Relaxed structures from a DFT study of As on O's site in ZnO (P63mc)

They can include metastable forms and reference structures, such as a clean host or a free molecule. Learned potentials proposed many of the starting structures, and made any amorphous part.

A periodic cell (AsO35Zn36, net moment 1 μB), relaxed in DD-RSH-CAM:
72
Lattice="9.7064 0 0 4.8532 8.406 0 0 0 10.4233" pbc="T T T"
Zn 4.855 4.672 0.022
Zn 9.714 7.479 0.004
As 9.721 1.871 1.867
O 3.246 1.844 1.985
O 6.45 1.855 1.983
O 4.833 4.652 1.994
O 8.039 4.745 1.967
O 11.32 4.701 1.981
O 6.513 7.382 1.968
O 12.918 7.441 1.98
O 9.722 7.484 1.993
Zn 4.845 0.94 2.601
Zn 3.209 3.722 2.592
Zn 6.475 3.742 2.586
Zn 4.859 6.532 2.584
Zn 8.117 6.549 2.618
Zn 11.319 6.527 2.604
Zn 1.829 0.727 2.775
Zn 7.803 0.753 2.818
Zn 9.649 4.008 2.759
O 4.87 0.936 4.574
O 3.247 3.744 4.573
O 6.47 3.748 4.572
O 4.862 6.532 4.571
O 8.114 6.554 4.59
O 11.331 6.556 4.578
O 1.69 0.896 4.718
O 8.041 0.906 4.721
O 9.71 3.82 4.712
Zn 9.725 1.882 5.123
Zn 3.29 1.901 5.234
Zn 6.434 1.914 5.249
Zn 4.857 4.673 5.213
Zn 8.045 4.704 5.242
Zn 11.377 4.703 5.232
Zn 6.476 7.415 5.247
Zn 9.723 7.485 5.236
Zn 12.963 7.417 5.252
O 9.713 1.873 7.146
O 3.284 1.897 7.188
O 6.438 1.899 7.198
O 4.856 4.672 7.194
O 8.047 4.698 7.192
O 11.373 4.7 7.186
O 6.473 7.424 7.194
O 12.951 7.43 7.2
O 9.717 7.481 7.208
Zn 1.66 0.915 7.667
Zn 8.063 0.92 7.677
Zn 9.71 3.784 7.664
Zn 4.858 0.936 7.861
Zn 3.248 3.745 7.85
Zn 6.463 3.75 7.855
Zn 4.86 6.525 7.856
Zn 8.101 6.545 7.852
Zn 11.326 6.543 7.859
O 1.69 0.9 9.622
O 8.038 0.906 9.637
O 9.712 3.823 9.618
O 4.863 0.943 9.828
O 3.233 3.736 9.825
O 6.477 3.74 9.826
O 4.858 6.542 9.826
O 8.102 6.549 9.813
O 11.334 6.546 9.826
Zn 9.722 1.884 9.941
Zn 3.212 1.854 10.41
Zn 6.509 1.861 10.407
Zn 8.121 4.666 10.411
Zn 11.299 4.661 10.411
Zn 6.48 7.506 10.412
Zn 12.953 7.51 10.409

A periodic cell (AsO35Zn36, charge -1), relaxed in DD-RSH-CAM:
72
Lattice="9.7064 0 0 4.8532 8.406 0 0 0 10.4233" pbc="T T T"
Zn 3.205 1.854 0.003
Zn 6.513 1.852 0.005
Zn 4.862 4.679 0.038
Zn 8.131 4.654 0.002
Zn 11.295 4.655 0.001
Zn 6.476 7.525 0.006
Zn 9.71 7.476 0.01
Zn 12.947 7.523 0.006
As 9.702 1.849 1.921
O 3.325 1.866 1.975
O 6.383 1.863 1.976
O 4.86 4.675 2.003
O 8.06 4.741 1.975
O 11.364 4.742 1.974
O 6.525 7.405 1.977
O 12.89 7.395 1.976
O 9.707 7.471 1.995
Zn 4.852 0.914 2.626
Zn 3.224 3.728 2.575
Zn 6.495 3.725 2.576
Zn 8.104 6.541 2.627
Zn 11.306 6.541 2.627
Zn 4.856 6.568 2.575
Zn 1.843 0.814 2.74
Zn 7.862 0.803 2.736
Zn 9.714 3.974 2.727
O 4.857 0.922 4.601
O 3.252 3.746 4.572
O 6.467 3.744 4.573
O 4.858 6.532 4.573
O 8.106 6.547 4.602
O 11.314 6.546 4.602
O 1.706 0.892 4.725
O 8.01 0.889 4.722
O 9.713 3.827 4.715
Zn 9.71 1.867 5.042
Zn 3.285 1.907 5.239
Zn 6.433 1.904 5.237
Zn 4.861 4.676 5.208
Zn 8.048 4.691 5.233
Zn 11.378 4.691 5.235
Zn 6.47 7.423 5.236
Zn 12.952 7.421 5.237
Zn 9.711 7.475 5.252
O 9.707 1.869 7.096
O 3.281 1.901 7.195
O 6.429 1.899 7.193
O 4.857 4.674 7.193
O 8.045 4.693 7.191
O 11.373 4.692 7.192
O 6.468 7.424 7.193
O 12.947 7.422 7.193
O 9.708 7.474 7.222
Zn 1.64 0.925 7.656
Zn 8.068 0.923 7.657
Zn 9.708 3.76 7.655
Zn 4.855 0.935 7.863
Zn 3.25 3.746 7.859
Zn 6.462 3.744 7.857
Zn 4.855 6.529 7.86
Zn 8.089 6.538 7.86
Zn 11.325 6.538 7.861
O 1.689 0.905 9.609
O 8.027 0.902 9.61
O 9.713 3.818 9.608
O 4.858 0.937 9.821
O 3.241 3.741 9.827
O 6.478 3.74 9.825
O 4.858 6.548 9.827
O 8.093 6.544 9.818
O 11.327 6.544 9.82
Zn 9.712 1.878 10.03

A periodic cell (AsO35Zn36, charge +2, atomic moments summing to 2.2 μB), relaxed in r2SCAN:
72
Lattice="9.7064 0 0 4.8532 8.406 0 0 0 10.4233" pbc="T T T"
As 9.705 1.867 1.815
O 3.257 1.873 1.97
O 6.449 1.873 1.969
O 4.854 4.67 1.969
O 8.076 4.681 1.967
O 11.341 4.683 1.967
O 12.936 7.449 1.969
O 6.476 7.455 1.969
O 9.707 7.471 1.976
Zn 4.853 0.926 2.594
Zn 3.253 3.745 2.607
Zn 6.457 3.746 2.608
Zn 4.856 6.52 2.607
Zn 8.091 6.538 2.596
Zn 11.318 6.538 2.594
Zn 1.918 0.76 2.792
Zn 7.79 0.76 2.791
Zn 9.707 4.088 2.793
O 4.857 0.933 4.559
O 3.24 3.74 4.569
O 6.473 3.739 4.572
O 4.856 6.54 4.571
O 8.094 6.543 4.564
O 11.324 6.545 4.56
O 1.642 0.928 4.686
O 8.072 0.925 4.684
O 9.712 3.764 4.687
Zn 4.858 4.674 5.213
Zn 9.709 7.476 5.218
Zn 3.292 1.908 5.253
Zn 6.426 1.906 5.255
Zn 9.711 1.873 5.262
Zn 8.039 4.698 5.254
Zn 11.387 4.702 5.254
Zn 6.468 7.418 5.253
Zn 12.952 7.416 5.253
O 3.267 1.887 7.201
O 6.436 1.887 7.203
O 4.852 4.669 7.18
O 8.052 4.687 7.202
O 11.358 4.688 7.201
O 6.467 7.43 7.2
O 12.943 7.431 7.2
O 9.705 7.471 7.185
O 9.706 1.868 7.282
Zn 1.692 0.886 7.705
Zn 8.012 0.888 7.708
Zn 9.704 3.823 7.706
Zn 4.85 0.918 7.842
Zn 3.252 3.744 7.839
Zn 6.449 3.744 7.839
Zn 4.851 6.514 7.84
Zn 8.098 6.543 7.841
Zn 11.311 6.544 7.841
O 1.679 0.91 9.71
O 8.054 0.914 9.711
O 9.717 3.805 9.711
O 4.864 0.936 9.811
Zn 9.723 1.879 9.774
O 3.242 3.74 9.809
O 6.483 3.74 9.809
O 4.863 6.546 9.809
O 8.1 6.545 9.809
O 11.332 6.548 9.81
Zn 3.251 1.877 10.4
Zn 6.481 1.877 10.399
Zn 4.863 4.676 10.418
Zn 8.096 4.679 10.403
Zn 11.341 4.681 10.399
Zn 6.482 7.476 10.404
Zn 9.715 7.477 10.415
Zn 12.955 7.477 10.4

A periodic cell (AsO35Zn36, charge +2, net moment 3 μB), relaxed in DD-RSH-CAM:
72
Lattice="9.7064 0 0 4.8532 8.406 0 0 0 10.4233" pbc="T T T"
Zn 4.858 4.673 0.006
As 9.715 1.875 1.644
O 3.242 1.869 1.983
O 6.47 1.87 1.982
O 4.855 4.671 1.982
O 8.09 4.675 1.982
O 11.328 4.675 1.982
O 6.475 7.471 1.982
O 9.709 7.473 1.984
O 12.944 7.471 1.982
Zn 4.857 0.935 2.582
Zn 3.251 3.745 2.61
Zn 6.46 3.747 2.609
Zn 4.857 6.523 2.609
Zn 8.089 6.539 2.581
Zn 11.327 6.54 2.581
Zn 1.969 0.732 2.841
Zn 7.75 0.738 2.836
Zn 9.708 4.145 2.842
O 4.858 0.934 4.555
O 3.245 3.742 4.575
O 6.471 3.742 4.575
O 4.858 6.535 4.575
O 8.098 6.543 4.556
O 11.326 6.543 4.555
O 1.635 0.929 4.707
O 8.082 0.93 4.704
O 9.711 3.755 4.708
Zn 3.298 1.911 5.247
Zn 6.42 1.911 5.246
Zn 4.858 4.673 5.221
Zn 8.03 4.705 5.248
Zn 11.393 4.704 5.248
Zn 6.471 7.405 5.247
Zn 12.953 7.407 5.245
Zn 9.713 7.476 5.214
Zn 9.712 1.872 5.291
O 3.279 1.892 7.195
O 6.43 1.892 7.193
O 4.855 4.67 7.193
O 8.049 4.696 7.196
O 11.367 4.695 7.196
O 6.474 7.424 7.195
O 12.943 7.424 7.193
O 9.708 7.473 7.193
O 9.708 1.868 7.342
Zn 1.733 0.868 7.697
Zn 7.976 0.868 7.696
Zn 9.707 3.867 7.697
Zn 3.256 3.748 7.848
Zn 6.452 3.748 7.848
Zn 4.854 6.515 7.847
Zn 4.855 0.922 7.853
Zn 8.101 6.545 7.854
Zn 11.315 6.545 7.853
Zn 9.709 1.869 9.509
O 1.666 0.91 9.706
O 8.047 0.91 9.704
O 9.71 3.79 9.707
O 4.857 0.937 9.826
O 3.236 3.737 9.822
O 6.478 3.737 9.821
O 4.857 6.545 9.821
O 8.093 6.541 9.825
O 11.328 6.54 9.825
Zn 3.234 1.872 10.403
Zn 6.481 1.872 10.402
Zn 8.094 4.669 10.405
Zn 11.327 4.668 10.403
Zn 6.472 7.478 10.405
Zn 9.711 7.475 10.422
Zn 12.95 7.479 10.403

A periodic cell (AsO35Zn36, charge +2, atomic moments summing to 2.2 μB), relaxed in r2SCAN:
72
Lattice="9.7064 0 0 4.8532 8.406 0 0 0 10.4233" pbc="T T T"
As 9.71 1.872 1.685
O 3.256 1.87 1.98
O 6.453 1.871 1.977
O 4.855 4.67 1.971
O 8.082 4.681 1.978
O 11.337 4.683 1.978
O 6.479 7.46 1.98
O 9.708 7.472 1.974
O 12.936 7.455 1.979
Zn 4.855 0.92 2.595
Zn 3.254 3.747 2.61
Zn 6.457 3.748 2.61
Zn 4.857 6.52 2.609
Zn 8.099 6.542 2.6
Zn 11.314 6.543 2.596
Zn 1.895 0.775 2.796
Zn 7.819 0.778 2.788
Zn 9.708 4.06 2.798
O 4.857 0.929 4.561
O 3.242 3.742 4.571
O 6.471 3.74 4.573
O 4.856 6.538 4.572
O 8.096 6.545 4.567
O 11.321 6.546 4.562
O 1.632 0.933 4.693
O 8.082 0.932 4.686
O 9.711 3.753 4.694
Zn 3.295 1.908 5.243
Zn 6.425 1.904 5.242
Zn 4.857 4.674 5.219
Zn 8.037 4.701 5.246
Zn 11.387 4.705 5.245
Zn 6.47 7.416 5.244
Zn 12.95 7.416 5.24
Zn 9.709 7.475 5.221
Zn 9.711 1.873 5.302
O 3.274 1.891 7.193
O 6.432 1.891 7.193
O 4.851 4.668 7.186
O 8.046 4.69 7.196
O 11.364 4.691 7.195
O 6.467 7.423 7.194
O 12.945 7.425 7.191
O 9.706 7.471 7.193
O 9.708 1.868 7.349
Zn 1.723 0.87 7.702
Zn 7.984 0.872 7.705
Zn 9.704 3.856 7.703
Zn 3.251 3.744 7.847
Zn 6.448 3.743 7.845
Zn 4.85 6.514 7.846
Zn 8.097 6.542 7.85
Zn 11.314 6.544 7.85
Zn 4.852 0.921 7.85
Zn 9.725 1.878 9.646
O 1.687 0.9 9.711
O 8.046 0.909 9.71
O 9.713 3.813 9.712
O 4.864 0.938 9.817
O 3.237 3.736 9.816
O 6.481 3.739 9.814
O 4.86 6.545 9.815
O 8.097 6.543 9.816
O 11.333 6.545 9.816
Zn 3.246 1.872 10.409
Zn 6.484 1.876 10.406
Zn 4.859 4.674 10.42
Zn 8.093 4.676 10.413
Zn 11.334 4.678 10.408
Zn 6.478 7.472 10.414
Zn 9.714 7.477 10.415
Zn 12.954 7.479 10.408
